Relaxed structures: NaScTe2

In NaScTe2, every Na atom was replaced by K or Rb. Each began in the structure of NaScTe2, and the atoms and the lattice relaxed within its symmetry.

NaScTe2 (P-3m1), relaxed in MS2 (GPAW):
{"group": "P-3m1", "cell": {"a": 4.204, "c": 7.543}, "sites": [["Na", "1a", 0, 0, 0], ["Sc", "1b", 0, 0, 0.5], ["Te", "2d", "1/3", "2/3", 0.2798]]}

NaScTe2 (P-3m1), relaxed in LDA (SIESTA):
{"group": "P-3m1", "cell": {"a": 4.113, "c": 7.4}, "sites": [["Na", "1a", 0, 0, 0], ["Sc", "1b", 0, 0, 0.5], ["Te", "2d", "1/3", "2/3", 0.277]]}

KScTe2 (P-3m1), relaxed in MS2 (GPAW):
{"group": "P-3m1", "cell": {"a": 4.278, "c": 8.258}, "sites": [["K", "1a", 0, 0, 0], ["Sc", "1b", 0, 0, 0.5], ["Te", "2d", "1/3", "2/3", 0.3032]]}

RbScTe2 (P-3m1), relaxed in PBEsol (Quantum ESPRESSO):
{"group": "P-3m1", "cell": {"a": 4.245, "c": 8.488}, "sites": [["Rb", "1a", 0, 0, 0], ["Sc", "1b", 0, 0, 0.5], ["Te", "2d", "1/3", "2/3", 0.3102]]}

RbScTe2 (P-3m1), relaxed in MS2 (GPAW):
{"group": "P-3m1", "cell": {"a": 4.309, "c": 8.568}, "sites": [["Rb", "1a", 0, 0, 0], ["Sc", "1b", 0, 0, 0.5], ["Te", "2d", "1/3", "2/3", 0.312]]}

RbScTe2 (P-3m1), relaxed in LDA (SIESTA):
{"group": "P-3m1", "cell": {"a": 4.197, "c": 8.382}, "sites": [["Rb", "1a", 0, 0, 0], ["Sc", "1b", 0, 0, 0.5], ["Te", "2d", "1/3", "2/3", 0.3081]]}
